Relaxed structures: TaMo2B6

One point defect at a time was put into TaMo2B6: B vacancy (site 2 of 2); Ta vacancy. The perfect cell has 36 atoms. Its lattice was held, and the atoms relaxed.

A neutral B vacancy (site 2 of 2) in TaMo2B6 (P6/mmm), 36-atom cell, relaxed in PBEsol (GPAW):
{"group": "P3m1", "cell": {"a": 6.115, "c": 9.752}, "sites": [["B", "1a", 0, 0, 0.0046], ["B", "1a", 0, 0, 0.6647], ["B", "1b", "1/3", "2/3", 0.0079], ["B", "1b", "1/3", "2/3", 0.3297], ["B", "1b", "1/3", "2/3", 0.6624], ["B", "3d", 0.3288, 0.1644, 0.3308], ["B", "3d", 0.3331, 0.1666, 0.6659], ["B", "3d", 0.3338, 0.1669, 0.0027], ["B", "3d", 0.5001, 0.0002, 0.666], ["B", "3d", 0.5002, 0.0005, 0.0017], ["B", "3d", 0.5003, 0.0006, 0.3307], ["Mo", "1c", "2/3", "1/3", 0.1691], ["Mo", "1c", "2/3", "1/3", 0.8333], ["Mo", "3d", 0.1624, 0.3247, 0.1706], ["Mo", "3d", 0.1655, 0.3311, 0.8361], ["Ta", "1c", "2/3", "1/3", 0.4973], ["Ta", "3d", 0.1647, 0.3293, 0.495]]}

A neutral Ta vacancy in TaMo2B6 (P6/mmm), 36-atom cell, relaxed in PBEsol (GPAW):
{"group": "P6/mmm", "cell": {"a": 6.115, "c": 9.752}, "sites": [["B", "2c", "1/3", "2/3", 0], ["B", "4h", "1/3", "2/3", 0.3319], ["B", "6l", 0.1672, 0.3345, 0], ["B", "12o", 0.1635, 0.327, 0.337], ["Mo", "2e", 0, 0, 0.1624], ["Mo", "6i", 0, 0.5, 0.1648], ["Ta", "3g", 0, 0.5, 0.5]]}
